Relaxed structures: Ni3Al5

In Ni3Al5, every Ni atom was replaced by Cu, Ru or Pt. Each began in the structure of Ni3Al5, and the atoms and the lattice relaxed within its symmetry.

Ni3Al5 (C2/m), relaxed in optPBE-vdW (VASP):
{"group": "C2/m", "cell": {"a": 10.842, "b": 2.855, "c": 8.805, "beta": 127.38}, "sites": [["Al", "2a", 0, 0, 0], ["Al", "4i", 0.1077, 0, 0.3701], ["Al", "4i", 0.2192, 0, 0.7548], ["Ni", "2d", 0, 0.5, 0.5], ["Ni", "4i", 0.1142, 0.5, 0.8839]]}

Cu3Al5 (C2/m), relaxed in r2SCAN (VASP):
{"group": "C2/m", "cell": {"a": 11.344, "b": 2.769, "c": 8.761, "beta": 125.84}, "sites": [["Al", "2a", 0, 0, 0], ["Al", "4i", 0.1107, 0, 0.3666], ["Al", "4i", 0.2321, 0, 0.7451], ["Cu", "2d", 0, 0.5, 0.5], ["Cu", "4i", 0.1273, 0.5, 0.8871]]}

Cu3Al5 (C2/m), relaxed in PBEsol (VASP):
{"group": "C2/m", "cell": {"a": 11.349, "b": 2.776, "c": 8.772, "beta": 125.73}, "sites": [["Al", "2a", 0, 0, 0], ["Al", "4i", 0.1093, 0, 0.3657], ["Al", "4i", 0.2306, 0, 0.7447], ["Cu", "2d", 0, 0.5, 0.5], ["Cu", "4i", 0.1281, 0.5, 0.8889]]}

Cu3Al5 (C2/m), relaxed in optPBE-vdW (VASP):
{"group": "C2/m", "cell": {"a": 11.529, "b": 2.819, "c": 8.825, "beta": 125.21}, "sites": [["Al", "2a", 0, 0, 0], ["Al", "4i", 0.1109, 0, 0.3661], ["Al", "4i", 0.2319, 0, 0.7447], ["Cu", "2d", 0, 0.5, 0.5], ["Cu", "4i", 0.127, 0.5, 0.8874]]}

Ru3Al5 (C2/m), relaxed in PBEsol (VASP):
{"group": "C2/m", "cell": {"a": 8.911, "b": 3.113, "c": 8.612, "beta": 112.98}, "sites": [["Al", "2a", 0, 0, 0], ["Al", "4i", 0.0174, 0.5, 0.7487], ["Al", "4i", 0.2497, 0.5, 0.6261], ["Ru", "2c", 0, 0, 0.5], ["Ru", "4i", 0.234, 0.5, 0.1323]]}

Ru3Al5 (C2/m), relaxed in optPBE-vdW (VASP):
{"group": "C2/m", "cell": {"a": 8.962, "b": 3.156, "c": 8.72, "beta": 112.87}, "sites": [["Al", "2a", 0, 0, 0], ["Al", "4i", 0.018, 0.5, 0.7486], ["Al", "4i", 0.2495, 0, 0.3744], ["Ru", "2c", 0, 0, 0.5], ["Ru", "4i", 0.2325, 0.5, 0.1344]]}

Pt3Al5 (C2/m), relaxed in PBEsol (VASP):
{"group": "C2/m", "cell": {"a": 11.615, "b": 2.842, "c": 9.099, "beta": 127.18}, "sites": [["Al", "2a", 0, 0, 0], ["Al", "4i", 0.1198, 0, 0.3716], ["Al", "4i", 0.2305, 0, 0.7566], ["Pt", "2d", 0, 0.5, 0.5], ["Pt", "4i", 0.1075, 0.5, 0.8777]]}

Pt3Al5 (C2/m), relaxed in optPBE-vdW (VASP):
{"group": "C2/m", "cell": {"a": 12.047, "b": 2.887, "c": 9.368, "beta": 129.31}, "sites": [["Al", "2a", 0, 0, 0], ["Al", "4i", 0.0386, 0.5, 0.7643], ["Al", "4i", 0.2416, 0.5, 0.6177], ["Pt", "2c", 0, 0, 0.5], ["Pt", "4i", 0.2238, 0.5, 0.1245]]}

Ru3Al5 (C2/m), held on the lattice of Ni3Al5, relaxed in r2SCAN (VASP):
{"group": "C2/m", "cell": {"a": 10.527, "b": 2.808, "c": 8.737, "beta": 126.81}, "sites": [["Al", "2a", 0, 0, 0], ["Al", "4i", 0.1125, 0, 0.3724], ["Al", "4i", 0.2219, 0, 0.7527], ["Ru", "2d", 0, 0.5, 0.5], ["Ru", "4i", 0.1118, 0.5, 0.8878]]}

Ru3Al5 (C2/m), held on the lattice of Ni3Al5, relaxed in PBEsol (VASP):
{"group": "C2/m", "cell": {"a": 10.628, "b": 2.816, "c": 8.721, "beta": 127.04}, "sites": [["Al", "2a", 0, 0, 0], ["Al", "4i", 0.1114, 0, 0.3724], ["Al", "4i", 0.2213, 0, 0.7515], ["Ru", "2d", 0, 0.5, 0.5], ["Ru", "4i", 0.1141, 0.5, 0.8892]]}

Ru3Al5 (C2/m), held on the lattice of Ni3Al5, relaxed in optPBE-vdW (VASP):
{"group": "C2/m", "cell": {"a": 10.854, "b": 2.853, "c": 8.806, "beta": 127.41}, "sites": [["Al", "2a", 0, 0, 0], ["Al", "4i", 0.1116, 0, 0.3741], ["Al", "4i", 0.2191, 0, 0.7529], ["Ru", "2d", 0, 0.5, 0.5], ["Ru", "4i", 0.112, 0.5, 0.8898]]}
